Relaxed structures: Sr2HFCl2

In Sr2HFCl2, one Cl atom in 16 was replaced by Br or I. All runs used one cell of 48 atoms, in which the atoms and the lattice relaxed.

Sr2HFCl2 (P-4m2), relaxed in r2SCAN+SOC (our DFT code):
{"group": "P-4m2", "cell": {"a": 4.12, "c": 6.955}, "sites": [["Cl", "2g", 0, 0.5, 0.6473], ["F", "1b", 0.5, 0.5, 0], ["H", "1a", 0, 0, 0], ["Sr", "2g", 0, 0.5, 0.2001]]}

Sr2HFCl2 (P-4m2), relaxed in optB88-vdW (CP2K):
{"group": "P-4m2", "cell": {"a": 4.138, "c": 6.951}, "sites": [["Cl", "2g", 0, 0.5, 0.6458], ["F", "1b", 0.5, 0.5, 0], ["H", "1a", 0, 0, 0], ["Sr", "2g", 0, 0.5, 0.2017]]}

Br substituting for Cl in Sr2HFCl2 (P-4m2), 1 in 16, relaxed in HSE06 (our DFT code):
{"group": "Fmm2", "cell": {"a": 16.553, "b": 16.554, "c": 14.002}, "sites": [["Br", "4a", 0, 0, 0.4458], ["Cl", "4a", 0, 0, 0.9487], ["Cl", "8b", 0.25, 0.25, 0.4489], ["Cl", "8c", 0, 0.25, 0.9487], ["Cl", "8d", 0.25, 0, 0.4488], ["Cl", "16e", 0.1251, 0.1251, 0.8015], ["Cl", "16e", 0.1257, 0.1258, 0.3005], ["F", "8c", 0, 0.1253, 0.124], ["F", "8c", 0, 0.1257, 0.626], ["F", "16e", 0.2496, 0.1251, 0.1253], ["H", "8d", 0.1252, 0, 0.124], ["H", "8d", 0.1254, 0, 0.6257], ["H", "16e", 0.1252, 0.2496, 0.1253], ["Sr", "4a", 0, 0, 0.2199], ["Sr", "4a", 0, 0, 0.7244], ["Sr", "8b", 0.25, 0.25, 0.2254], ["Sr", "8c", 0, 0.2497, 0.2252], ["Sr", "8d", 0.2497, 0, 0.2251], ["Sr", "16e", 0.1252, 0.1251, 0.0249], ["Sr", "16e", 0.1262, 0.1264, 0.527]]}

Br substituting for Cl in Sr2HFCl2 (P-4m2), 1 in 16, relaxed in PBEsol (our DFT code):
{"group": "Fmm2", "cell": {"a": 16.33, "b": 16.333, "c": 13.775}, "sites": [["Br", "4a", 0, 0, 0.446], ["Cl", "4a", 0, 0, 0.9484], ["Cl", "8b", 0.25, 0.25, 0.4488], ["Cl", "8c", 0, 0.25, 0.4486], ["Cl", "8d", 0.25, 0, 0.4488], ["Cl", "16e", 0.1252, 0.1251, 0.8015], ["Cl", "16e", 0.1256, 0.1256, 0.3009], ["F", "8c", 0, 0.1254, 0.1239], ["F", "8c", 0, 0.1258, 0.6259], ["F", "16e", 0.2495, 0.1251, 0.1254], ["H", "8d", 0.1253, 0, 0.1239], ["H", "8d", 0.1254, 0, 0.6256], ["H", "16e", 0.1252, 0.2495, 0.1254], ["Sr", "4a", 0, 0, 0.2206], ["Sr", "4a", 0, 0, 0.725], ["Sr", "8b", 0.25, 0.25, 0.2262], ["Sr", "8c", 0, 0.2496, 0.226], ["Sr", "8d", 0.2496, 0, 0.2259], ["Sr", "16e", 0.1252, 0.1251, 0.024], ["Sr", "16e", 0.1262, 0.1265, 0.5261]]}

Br substituting for Cl in Sr2HFCl2 (P-4m2), 1 in 16, relaxed in r2SCAN (our DFT code):
{"group": "Fmm2", "cell": {"a": 16.511, "b": 16.512, "c": 13.953}, "sites": [["Br", "4a", 0, 0, 0.4462], ["Cl", "4a", 0, 0, 0.9488], ["Cl", "8b", 0.25, 0.25, 0.449], ["Cl", "8c", 0, 0.25, 0.9488], ["Cl", "8d", 0.25, 0, 0.4489], ["Cl", "16e", 0.1251, 0.1251, 0.8014], ["Cl", "16e", 0.1256, 0.1257, 0.3005], ["F", "8c", 0, 0.1254, 0.124], ["F", "8c", 0, 0.1258, 0.6259], ["F", "16e", 0.2496, 0.1252, 0.1253], ["H", "8d", 0.1252, 0, 0.124], ["H", "8d", 0.1255, 0, 0.6257], ["H", "16e", 0.1252, 0.2496, 0.1253], ["Sr", "4a", 0, 0, 0.2203], ["Sr", "4a", 0, 0, 0.7246], ["Sr", "8b", 0.25, 0.25, 0.2256], ["Sr", "8c", 0, 0.2497, 0.2254], ["Sr", "8d", 0.2497, 0, 0.2254], ["Sr", "16e", 0.1251, 0.1251, 0.0246], ["Sr", "16e", 0.1262, 0.1264, 0.5266]]}

Br substituting for Cl in Sr2HFCl2 (P-4m2), 1 in 16, relaxed in r2SCAN+SOC (our DFT code):
{"group": "Fmm2", "cell": {"a": 16.51, "b": 16.512, "c": 13.954}, "sites": [["Br", "4a", 0, 0, 0.4461], ["Cl", "4a", 0, 0, 0.9488], ["Cl", "8b", 0.25, 0.25, 0.449], ["Cl", "8c", 0, 0.25, 0.9488], ["Cl", "8d", 0.25, 0, 0.4489], ["Cl", "16e", 0.1251, 0.1251, 0.8014], ["Cl", "16e", 0.1256, 0.1257, 0.3005], ["F", "8c", 0, 0.1254, 0.124], ["F", "8c", 0, 0.1258, 0.626], ["F", "16e", 0.2496, 0.1252, 0.1253], ["H", "8d", 0.1252, 0, 0.124], ["H", "8d", 0.1255, 0, 0.6257], ["H", "16e", 0.1252, 0.2496, 0.1253], ["Sr", "4a", 0, 0, 0.2203], ["Sr", "4a", 0, 0, 0.7246], ["Sr", "8b", 0.25, 0.25, 0.2256], ["Sr", "8c", 0, 0.2497, 0.2254], ["Sr", "8d", 0.2497, 0, 0.2254], ["Sr", "16e", 0.1251, 0.1251, 0.0246], ["Sr", "16e", 0.1262, 0.1264, 0.5266]]}

Br substituting for Cl in Sr2HFCl2 (P-4m2), 1 in 16, relaxed in optB88-vdW (CP2K):
{"group": "Fmm2", "cell": {"a": 16.586, "b": 16.588, "c": 13.94}, "sites": [["Br", "4a", 0, 0, 0.4459], ["Cl", "4a", 0, 0, 0.9477], ["Cl", "8b", 0.25, 0.25, 0.4481], ["Cl", "8c", 0, 0.2498, 0.4479], ["Cl", "8d", 0.2498, 0, 0.4483], ["Cl", "16e", 0.1252, 0.1251, 0.8021], ["Cl", "16e", 0.1254, 0.1256, 0.3015], ["F", "8c", 0, 0.1254, 0.123], ["F", "8c", 0, 0.126, 0.6265], ["F", "16e", 0.2491, 0.1254, 0.1256], ["H", "8d", 0.1252, 0, 0.1237], ["H", "8d", 0.1256, 0, 0.6258], ["H", "16e", 0.1252, 0.2496, 0.1253], ["Sr", "4a", 0, 0, 0.2205], ["Sr", "4a", 0, 0, 0.7256], ["Sr", "8b", 0.25, 0.25, 0.2266], ["Sr", "8c", 0, 0.2494, 0.2262], ["Sr", "8d", 0.2495, 0, 0.2262], ["Sr", "16e", 0.1252, 0.1252, 0.0235], ["Sr", "16e", 0.1262, 0.1265, 0.526]]}

I substituting for Cl in Sr2HFCl2 (P-4m2), 1 in 16, relaxed in HSE06 (our DFT code):
{"group": "Fmm2", "cell": {"a": 16.601, "b": 16.604, "c": 14.108}, "sites": [["Cl", "4a", 0, 0, 0.9494], ["Cl", "8b", 0.25, 0.25, 0.4497], ["Cl", "8c", 0, 0.25, 0.449], ["Cl", "8d", 0.2499, 0, 0.4492], ["Cl", "16e", 0.1254, 0.1252, 0.8016], ["Cl", "16e", 0.127, 0.1273, 0.2984], ["F", "8c", 0, 0.1261, 0.1221], ["F", "8c", 0, 0.1268, 0.628], ["F", "16e", 0.249, 0.1253, 0.1258], ["H", "8d", 0.1257, 0, 0.1221], ["H", "8d", 0.126, 0, 0.6272], ["H", "16e", 0.1255, 0.249, 0.1257], ["I", "4a", 0, 0, 0.4412], ["Sr", "4a", 0, 0, 0.2112], ["Sr", "4a", 0, 0, 0.7242], ["Sr", "8b", 0.25, 0.25, 0.2262], ["Sr", "8c", 0, 0.2491, 0.2257], ["Sr", "8d", 0.2491, 0, 0.2256], ["Sr", "16e", 0.1255, 0.1254, 0.0242], ["Sr", "16e", 0.1279, 0.1285, 0.5303]]}

I substituting for Cl in Sr2HFCl2 (P-4m2), 1 in 16, relaxed in PBEsol (our DFT code):
{"group": "Fmm2", "cell": {"a": 16.385, "b": 16.392, "c": 13.858}, "sites": [["Cl", "4a", 0, 0, 0.949], ["Cl", "8b", 0.25, 0.25, 0.4493], ["Cl", "8c", 0, 0.2499, 0.4488], ["Cl", "8d", 0.2498, 0, 0.4491], ["Cl", "16e", 0.1254, 0.1251, 0.8015], ["Cl", "16e", 0.1267, 0.1269, 0.2993], ["F", "8c", 0, 0.1263, 0.122], ["F", "8c", 0, 0.127, 0.6278], ["F", "16e", 0.2488, 0.1253, 0.126], ["H", "8d", 0.1259, 0, 0.1219], ["H", "8d", 0.1261, 0, 0.6268], ["H", "16e", 0.1255, 0.2487, 0.126], ["I", "4a", 0, 0, 0.442], ["Sr", "4a", 0, 0, 0.2119], ["Sr", "4a", 0, 0, 0.7245], ["Sr", "8b", 0.25, 0.25, 0.227], ["Sr", "8c", 0, 0.249, 0.2266], ["Sr", "8d", 0.249, 0, 0.2263], ["Sr", "16e", 0.1255, 0.1254, 0.0233], ["Sr", "16e", 0.128, 0.1287, 0.5292]]}

I substituting for Cl in Sr2HFCl2 (P-4m2), 1 in 16, relaxed in r2SCAN (our DFT code):
{"group": "Fmm2", "cell": {"a": 16.565, "b": 16.57, "c": 14.048}, "sites": [["Cl", "4a", 0, 0, 0.9494], ["Cl", "8b", 0.25, 0.25, 0.4496], ["Cl", "8c", 0, 0.25, 0.4491], ["Cl", "8d", 0.2499, 0, 0.4493], ["Cl", "16e", 0.1253, 0.1252, 0.8014], ["Cl", "16e", 0.127, 0.1272, 0.2985], ["F", "8c", 0, 0.1262, 0.1221], ["F", "8c", 0, 0.1269, 0.6279], ["F", "16e", 0.2489, 0.1253, 0.1259], ["H", "8d", 0.1258, 0, 0.1221], ["H", "8d", 0.1262, 0, 0.6272], ["H", "16e", 0.1255, 0.2489, 0.1258], ["I", "4a", 0, 0, 0.4419], ["Sr", "4a", 0, 0, 0.2116], ["Sr", "4a", 0, 0, 0.7243], ["Sr", "8b", 0.25, 0.25, 0.2264], ["Sr", "8c", 0, 0.2491, 0.226], ["Sr", "8d", 0.2491, 0, 0.2258], ["Sr", "16e", 0.1255, 0.1254, 0.0239], ["Sr", "16e", 0.128, 0.1286, 0.5299]]}

I substituting for Cl in Sr2HFCl2 (P-4m2), 1 in 16, relaxed in r2SCAN+SOC (our DFT code):
{"group": "Fmm2", "cell": {"a": 16.565, "b": 16.57, "c": 14.048}, "sites": [["Cl", "4a", 0, 0, 0.9494], ["Cl", "8b", 0.25, 0.25, 0.4496], ["Cl", "8c", 0, 0.25, 0.4491], ["Cl", "8d", 0.2499, 0, 0.4493], ["Cl", "16e", 0.1253, 0.1252, 0.8014], ["Cl", "16e", 0.127, 0.1272, 0.2985], ["F", "8c", 0, 0.1262, 0.1221], ["F", "8c", 0, 0.1269, 0.6279], ["F", "16e", 0.2489, 0.1253, 0.1259], ["H", "8d", 0.1258, 0, 0.1221], ["H", "8d", 0.1262, 0, 0.6272], ["H", "16e", 0.1255, 0.2489, 0.1258], ["I", "4a", 0, 0, 0.4419], ["Sr", "4a", 0, 0, 0.2116], ["Sr", "4a", 0, 0, 0.7243], ["Sr", "8b", 0.25, 0.25, 0.2264], ["Sr", "8c", 0, 0.2491, 0.226], ["Sr", "8d", 0.2491, 0, 0.2258], ["Sr", "16e", 0.1255, 0.1254, 0.0239], ["Sr", "16e", 0.128, 0.1286, 0.5299]]}

I substituting for Cl in Sr2HFCl2 (P-4m2), 1 in 16, relaxed in optB88-vdW (CP2K):
{"group": "Fmm2", "cell": {"a": 16.642, "b": 16.649, "c": 14.023}, "sites": [["Cl", "4a", 0, 0, 0.9482], ["Cl", "8b", 0.25, 0.25, 0.4487], ["Cl", "8c", 0, 0.2498, 0.4482], ["Cl", "8d", 0.2498, 0, 0.4486], ["Cl", "16e", 0.1254, 0.1252, 0.8022], ["Cl", "16e", 0.1269, 0.1274, 0.2999], ["F", "8c", 0, 0.1262, 0.1214], ["F", "8c", 0, 0.1264, 0.628], ["F", "16e", 0.2483, 0.1255, 0.1261], ["H", "8d", 0.1256, 0, 0.122], ["H", "8d", 0.1265, 0, 0.6275], ["H", "16e", 0.1254, 0.2491, 0.1257], ["I", "4a", 0, 0, 0.4415], ["Sr", "4a", 0, 0, 0.2121], ["Sr", "4a", 0, 0, 0.7258], ["Sr", "8b", 0.25, 0.25, 0.2273], ["Sr", "8c", 0, 0.2491, 0.2267], ["Sr", "8d", 0.2489, 0, 0.2267], ["Sr", "16e", 0.1255, 0.1255, 0.0228], ["Sr", "16e", 0.128, 0.1285, 0.5288]]}
